LiMn2O3F (Pnma)

The starting structure is Materials Project mp-753835.

VASP relaxed the atoms and the lattice in PBE+U, with PBE PAW potentials (Li_sv, O, F, Mn_pv), a 520 eV cutoff, Gaussian smearing of 0.05 eV, U = 3.9 eV on Mn d and 4×3×4 k-points along the computed cell's own vectors. r2SCAN was run once at that geometry, with no U, from the same starting spins. The spins are collinear and spin–orbit coupling is left out, so no moment has an orbital part. An atom's moment is the part within a sphere round it, so the atoms' moments needn't add up to the cell's. In a test, such moments on V to Ni lay typically 0.2 to 0.4 μB from measured ordered moments. In a test, a search of spin orders like the one below ended with antiparallel spins for three in four known antiferromagnets, and with parallel ones for seven in eight ferromagnets.

Computing times, on virtual CPUs of a shared server
Method | k-points | Work | Runs | Total CPU time
PBE+U (VASP) | 4×3×4 | 1 cell of 28 atoms, relaxed | 4 | 4.6 h
r2SCAN (VASP) | 4×3×4 | 1 cell of 28 atoms, fixed geometry | 1 | 2.3 h
A total includes any relaxation, mostly from another method's geometry, and further runs for band edges, spin states, other properties or references, whose cells and meshes can differ.

The PBE+U formation energy is against the pure elements, each relaxed by the same method but with no U on Mn. It includes the fitted corrections of Wang et al. (2021) that the Materials Project uses: −0.687 eV for each O, −0.462 eV for each F and −1.668 eV for each Mn. In a test on known compounds, such values lay typically 0.05 eV per atom from measured enthalpies, and over 0.18 in one case of ten. It doesn't show whether the crystal is stable against other compounds.

The crystal is orthorhombic (Pnma). Its 28-atom cell in JSON:
{"lattice_angstrom": [[6.127, 0.0, 0.0206], [0.0, 8.7643, 0.0], [-0.0196, 0.0, 5.8463]], "species": ["Li", "Li", "Li", "Li", "O", "O", "O", "O", "O", "O", "O", "O", "O", "O", "O", "O", "F", "F", "F", "F", "Mn", "Mn", "Mn", "Mn", "Mn", "Mn", "Mn", "Mn"], "fractional": [[0.75, 0.3545, 0.4698], [0.75, 0.1455, 0.9698], [0.25, 0.8545, 0.0302], [0.25, 0.6455, 0.5302], [0.25, 0.9921, 0.2986], [0.75, 0.0079, 0.7014], [0.25, 0.5079, 0.7986], [0.75, 0.4921, 0.2014], [0.4644, 0.2747, 0.0038], [0.0356, 0.2253, 0.5038], [0.0356, 0.2747, 0.0038], [0.5356, 0.7747, 0.4962], [0.4644, 0.2253, 0.5038], [0.5356, 0.7253, 0.9962], [0.9644, 0.7253, 0.9962], [0.9644, 0.7747, 0.4962], [0.75, 0.0046, 0.2194], [0.25, 0.9954, 0.7806], [0.75, 0.4954, 0.7194], [0.25, 0.5046, 0.2806], [0.75, 0.7421, 0.2478], [0.25, 0.2579, 0.7522], [0.5, 0.0, 0.5], [0.0, 0.0, 0.5], [0.25, 0.2421, 0.2522], [0.75, 0.7579, 0.7478], [0.5, 0.5, 0.0], [0.0, 0.5, 0.0]]}

Spin moments in μB, in the same order of atoms:
PBE+U: 0.00 0.00 0.00 0.00 0.00 0.00 0.00 0.00 −0.08 −0.08 −0.08 −0.08 −0.08 −0.08 −0.08 −0.08 0.09 0.09 0.09 0.09 3.93 3.93 3.92 3.92 3.93 3.93 3.92 3.92
r2SCAN: 0.00 0.00 0.00 0.00 0.07 0.07 0.07 0.07 −0.03 −0.03 −0.03 −0.03 −0.03 −0.03 −0.03 −0.03 0.12 0.12 0.12 0.12 3.80 3.80 3.80 3.80 3.80 3.80 3.80 3.80

Net spin moment of the 28-atom cell: PBE+U gives 32.00 μB, r2SCAN gives 32.00 μB
Formation energy: PBE+U gives −2.322 eV/atom
Volume: PBE+U gives 11.21 Å³ per atom

In PBE+U the state given has parallel spins, and a gap at the computed k-points. Its spins started with sizes of 5 μB on Mn. The crystal was first relaxed from a start with parallel spins, and two other patterns of signs were then tried at that geometry. The first state is the one given. The nearest other had antiparallel spins that cancel, and lay 3 meV per atom of Mn above it. So small a difference leaves the true order open. The relaxation kept the symmetry of the atoms and their starting spins. Any distortions of under 0.02 Å were then averaged out. The crystal started in the space group P21/c and ended in Pnma.